Relaxed structures: FePO4

In FePO4, one Fe atom in 4 was replaced by Al, Mn or Co. All runs used one cell of 24 atoms, in which the atoms and the lattice relaxed.

FePO4 (C2221), spin-polarized, not the ground state, relaxed in HSE06 (our DFT code):
{"group": "C222_1", "cell": {"a": 7.429, "b": 7.451, "c": 7.333}, "sites": [["Fe", "4a", 0.2035, 0, 0], ["O", "8c", 0.0561, 0.1818, 0.0879], ["O", "8c", 0.1577, 0.417, 0.3079], ["P", "4b", 0, 0.298, 0.25]]}

FePO4 (C2221), spin-polarized, not the ground state, relaxed in PBEsol (our DFT code):
{"group": "C222_1", "cell": {"a": 7.366, "b": 7.393, "c": 7.224}, "sites": [["Fe", "4a", 0.1972, 0, 0], ["O", "8c", 0.0483, 0.1869, 0.0808], ["O", "8c", 0.163, 0.4254, 0.3011], ["P", "4b", 0, 0.3043, 0.25]]}

FePO4 (C2221), spin-polarized, not the ground state, relaxed in r2SCAN (our DFT code):
{"group": "C222_1", "cell": {"a": 7.231, "b": 7.258, "c": 7.092}, "sites": [["Fe", "4a", 0.1885, 0, 0], ["O", "8c", 0.0383, 0.1952, 0.0757], ["O", "8c", 0.1683, 0.4367, 0.292], ["P", "4b", 0, 0.3145, 0.25]]}

FePO4 (C2221), spin-polarized, not the ground state, relaxed in vdW-DF2 (VASP):
{"group": "C222_1", "cell": {"a": 7.277, "b": 7.332, "c": 7.061}, "sites": [["Fe", "4a", 0.1813, 0, 0], ["O", "8c", 0.0311, 0.2011, 0.0708], ["O", "8c", 0.1713, 0.4436, 0.2857], ["P", "4b", 0, 0.3209, 0.25]]}

Al substituting for Fe in FePO4 (C2221), 1 in 4, spin-polarized, not the ground state, relaxed in HSE06 (our DFT code):
{"group": "C2", "cell": {"a": 16.361, "b": 7.382, "c": 7.404, "beta": 116.86}, "sites": [["Al", "2a", 0, 0.0453, 0], ["Fe", "2b", 0, 0.5438, 0.5], ["Fe", "4c", 0.25, 0.9557, 0.7491], ["O", "4c", 0.043, 0.1843, 0.8735], ["O", "4c", 0.0483, 0.6929, 0.3708], ["O", "4c", 0.0892, 0.9141, 0.172], ["O", "4c", 0.093, 0.4027, 0.6881], ["O", "4c", 0.1513, 0.0853, 0.7405], ["O", "4c", 0.1538, 0.6031, 0.2256], ["O", "4c", 0.2055, 0.2976, 0.032], ["O", "4c", 0.2082, 0.8196, 0.5132], ["P", "4c", 0.1231, 0.2426, 0.8347], ["P", "4c", 0.1247, 0.7575, 0.3216]]}

Al substituting for Fe in FePO4 (C2221), 1 in 4, spin-polarized, not the ground state, relaxed in PBEsol (our DFT code):
{"group": "C2", "cell": {"a": 16.186, "b": 7.333, "c": 7.356, "beta": 116.96}, "sites": [["Al", "2a", 0, 0.0506, 0], ["Fe", "2b", 0, 0.5495, 0.5], ["Fe", "4c", 0.25, 0.95, 0.749], ["O", "4c", 0.0398, 0.1913, 0.865], ["O", "4c", 0.0444, 0.7001, 0.3614], ["O", "4c", 0.0931, 0.919, 0.1677], ["O", "4c", 0.0962, 0.4077, 0.683], ["O", "4c", 0.1485, 0.0809, 0.73], ["O", "4c", 0.1512, 0.5976, 0.2163], ["O", "4c", 0.2084, 0.2913, 0.0303], ["O", "4c", 0.2111, 0.8119, 0.5129], ["P", "4c", 0.1231, 0.243, 0.8287], ["P", "4c", 0.1248, 0.7572, 0.3163]]}

Al substituting for Fe in FePO4 (C2221), 1 in 4, spin-polarized, not the ground state, relaxed in r2SCAN (our DFT code):
{"group": "C2", "cell": {"a": 15.885, "b": 7.208, "c": 7.232, "beta": 117.0}, "sites": [["Al", "2a", 0, 0.0595, 0], ["Fe", "2b", 0, 0.5577, 0.5], ["Fe", "4c", 0.2499, 0.9417, 0.7489], ["O", "4c", 0.0369, 0.2008, 0.8553], ["O", "4c", 0.0418, 0.7093, 0.3505], ["O", "4c", 0.0968, 0.9251, 0.1606], ["O", "4c", 0.1009, 0.4121, 0.6772], ["O", "4c", 0.1437, 0.075, 0.7155], ["O", "4c", 0.1472, 0.5931, 0.2014], ["O", "4c", 0.2109, 0.2809, 0.0253], ["O", "4c", 0.214, 0.8031, 0.5072], ["P", "4c", 0.1229, 0.2425, 0.8195], ["P", "4c", 0.1248, 0.7578, 0.3062]]}

Al substituting for Fe in FePO4 (C2221), 1 in 4, spin-polarized, not the ground state, relaxed in vdW-DF2 (VASP):
{"group": "C2", "cell": {"a": 15.867, "b": 7.257, "c": 7.294, "beta": 117.18}, "sites": [["Al", "2a", 0, 0.0654, 0], ["Fe", "2b", 0, 0.5637, 0.5], ["Fe", "4c", 0.2499, 0.935, 0.7485], ["O", "4c", 0.035, 0.207, 0.8499], ["O", "4c", 0.0394, 0.7162, 0.3422], ["O", "4c", 0.0993, 0.929, 0.1568], ["O", "4c", 0.1038, 0.4142, 0.6739], ["O", "4c", 0.1403, 0.0715, 0.7062], ["O", "4c", 0.1447, 0.5912, 0.1913], ["O", "4c", 0.2133, 0.2737, 0.0219], ["O", "4c", 0.2164, 0.797, 0.5034], ["P", "4c", 0.1228, 0.242, 0.8141], ["P", "4c", 0.1249, 0.7586, 0.2997]]}

Mn substituting for Fe in FePO4 (C2221), 1 in 4, spin-polarized, not the ground state, relaxed in HSE06 (our DFT code):
{"group": "C2", "cell": {"a": 16.363, "b": 7.588, "c": 6.843, "beta": 114.24}, "sites": [["Fe", "2a", 0, 0.4492, 0], ["Fe", "4c", 0.2423, 0.0452, 0.2432], ["Mn", "2b", 0, 0.9621, 0.5], ["O", "4c", 0.0441, 0.3003, 0.2381], ["O", "4c", 0.0609, 0.7904, 0.7018], ["O", "4c", 0.0937, 0.12, 0.5735], ["O", "4c", 0.0943, 0.5892, 0.0105], ["O", "4c", 0.1469, 0.9013, 0.0779], ["O", "4c", 0.1551, 0.4225, 0.5864], ["O", "4c", 0.2017, 0.182, 0.4094], ["O", "4c", 0.2199, 0.6927, 0.9206], ["P", "4c", 0.1231, 0.2566, 0.4498], ["P", "4c", 0.1302, 0.7441, 0.9253]]}

Mn substituting for Fe in FePO4 (C2221), 1 in 4, spin-polarized, not the ground state, relaxed in PBEsol (our DFT code):
{"group": "C2", "cell": {"a": 16.139, "b": 7.542, "c": 6.745, "beta": 114.01}, "sites": [["Fe", "2a", 0, 0.4432, 0], ["Fe", "4c", 0.242, 0.0498, 0.2441], ["Mn", "2b", 0, 0.9586, 0.5], ["O", "4c", 0.0421, 0.2931, 0.241], ["O", "4c", 0.0594, 0.7845, 0.7029], ["O", "4c", 0.0949, 0.1185, 0.5898], ["O", "4c", 0.097, 0.5843, 0.0209], ["O", "4c", 0.1444, 0.9045, 0.0852], ["O", "4c", 0.1522, 0.4284, 0.5931], ["O", "4c", 0.2055, 0.1856, 0.4229], ["O", "4c", 0.2239, 0.6996, 0.9294], ["P", "4c", 0.123, 0.2567, 0.459], ["P", "4c", 0.1309, 0.7443, 0.9319]]}

Mn substituting for Fe in FePO4 (C2221), 1 in 4, spin-polarized, not the ground state, relaxed in r2SCAN (our DFT code):
{"group": "C2", "cell": {"a": 15.91, "b": 7.47, "c": 6.641, "beta": 113.98}, "sites": [["Fe", "2a", 0, 0.4384, 0], ["Fe", "4c", 0.243, 0.0558, 0.245], ["Mn", "2b", 0, 0.9521, 0.5], ["O", "4c", 0.0413, 0.2871, 0.2458], ["O", "4c", 0.0557, 0.7771, 0.7133], ["O", "4c", 0.0979, 0.1118, 0.597], ["O", "4c", 0.1012, 0.5818, 0.0412], ["O", "4c", 0.1424, 0.908, 0.0934], ["O", "4c", 0.1486, 0.4301, 0.601], ["O", "4c", 0.2088, 0.1952, 0.4313], ["O", "4c", 0.2243, 0.7069, 0.9355], ["P", "4c", 0.1236, 0.2565, 0.4668], ["P", "4c", 0.1306, 0.7444, 0.9435]]}

Mn substituting for Fe in FePO4 (C2221), 1 in 4, spin-polarized, not the ground state, relaxed in vdW-DF2 (VASP):
{"group": "C2", "cell": {"a": 15.992, "b": 7.542, "c": 6.787, "beta": 114.48}, "sites": [["Fe", "2a", 0, 0.4341, 0], ["Fe", "4c", 0.2438, 0.0608, 0.2466], ["Mn", "2b", 0, 0.9472, 0.5], ["O", "4c", 0.0396, 0.2825, 0.2472], ["O", "4c", 0.0515, 0.7739, 0.7208], ["O", "4c", 0.1006, 0.1069, 0.5972], ["O", "4c", 0.1037, 0.5801, 0.05], ["O", "4c", 0.1415, 0.9097, 0.0965], ["O", "4c", 0.146, 0.4311, 0.601], ["O", "4c", 0.211, 0.202, 0.4349], ["O", "4c", 0.2239, 0.7115, 0.9362], ["P", "4c", 0.1237, 0.2562, 0.4682], ["P", "4c", 0.1299, 0.7446, 0.9487]]}

Co substituting for Fe in FePO4 (C2221), 1 in 4, spin-polarized, not the ground state, relaxed in HSE06 (our DFT code):
{"group": "C2", "cell": {"a": 16.126, "b": 7.405, "c": 7.435, "beta": 117.02}, "sites": [["Co", "2a", 0, 0.0528, 0], ["Fe", "2b", 0, 0.5467, 0.5], ["Fe", "4c", 0.2497, 0.9506, 0.7508], ["O", "4c", 0.0337, 0.2018, 0.8465], ["O", "4c", 0.0406, 0.696, 0.355], ["O", "4c", 0.0964, 0.9125, 0.1749], ["O", "4c", 0.0985, 0.4053, 0.6766], ["O", "4c", 0.1499, 0.083, 0.7397], ["O", "4c", 0.1534, 0.5958, 0.2305], ["O", "4c", 0.2025, 0.2978, 0.0269], ["O", "4c", 0.2062, 0.8074, 0.5211], ["P", "4c", 0.1215, 0.247, 0.824], ["P", "4c", 0.1237, 0.753, 0.3217]]}

Co substituting for Fe in FePO4 (C2221), 1 in 4, spin-polarized, not the ground state, relaxed in PBEsol (our DFT code):
{"group": "C2", "cell": {"a": 15.885, "b": 7.337, "c": 7.369, "beta": 117.16}, "sites": [["Co", "2a", 0, 0.0597, 0], ["Fe", "2b", 0, 0.5534, 0.5], ["Fe", "4c", 0.2497, 0.9438, 0.7503], ["O", "4c", 0.0298, 0.2097, 0.8368], ["O", "4c", 0.0371, 0.7051, 0.347], ["O", "4c", 0.1005, 0.9174, 0.1685], ["O", "4c", 0.1018, 0.4107, 0.6722], ["O", "4c", 0.1463, 0.0781, 0.7266], ["O", "4c", 0.1494, 0.5897, 0.2179], ["O", "4c", 0.2058, 0.2891, 0.0256], ["O", "4c", 0.2102, 0.7998, 0.5184], ["P", "4c", 0.1213, 0.2468, 0.8174], ["P", "4c", 0.1237, 0.753, 0.3147]]}

Co substituting for Fe in FePO4 (C2221), 1 in 4, spin-polarized, not the ground state, relaxed in r2SCAN (our DFT code):
{"group": "C2", "cell": {"a": 15.62, "b": 7.207, "c": 7.271, "beta": 117.21}, "sites": [["Co", "2a", 0, 0.0678, 0], ["Fe", "2b", 0, 0.5602, 0.5], ["Fe", "4c", 0.2498, 0.936, 0.7506], ["O", "4c", 0.0286, 0.2184, 0.83], ["O", "4c", 0.0353, 0.7125, 0.3386], ["O", "4c", 0.104, 0.9238, 0.1667], ["O", "4c", 0.1058, 0.4147, 0.6671], ["O", "4c", 0.142, 0.0734, 0.7126], ["O", "4c", 0.1458, 0.5866, 0.2041], ["O", "4c", 0.2086, 0.2807, 0.0197], ["O", "4c", 0.2129, 0.7902, 0.5148], ["P", "4c", 0.1216, 0.2466, 0.8089], ["P", "4c", 0.1241, 0.7532, 0.3074]]}

Co substituting for Fe in FePO4 (C2221), 1 in 4, spin-polarized, not the ground state, relaxed in vdW-DF2 (VASP):
{"group": "C2", "cell": {"a": 15.636, "b": 7.274, "c": 7.353, "beta": 117.52}, "sites": [["Co", "2a", 0, 0.0735, 0], ["Fe", "2b", 0, 0.5672, 0.5], ["Fe", "4c", 0.2498, 0.9295, 0.75], ["O", "4c", 0.0272, 0.2241, 0.823], ["O", "4c", 0.0331, 0.7199, 0.3317], ["O", "4c", 0.1075, 0.9245, 0.163], ["O", "4c", 0.1086, 0.4183, 0.6649], ["O", "4c", 0.1398, 0.0731, 0.7027], ["O", "4c", 0.1426, 0.5823, 0.1964], ["O", "4c", 0.2113, 0.275, 0.0165], ["O", "4c", 0.2152, 0.783, 0.5118], ["P", "4c", 0.1221, 0.2474, 0.8034], ["P", "4c", 0.1242, 0.7525, 0.3019]]}
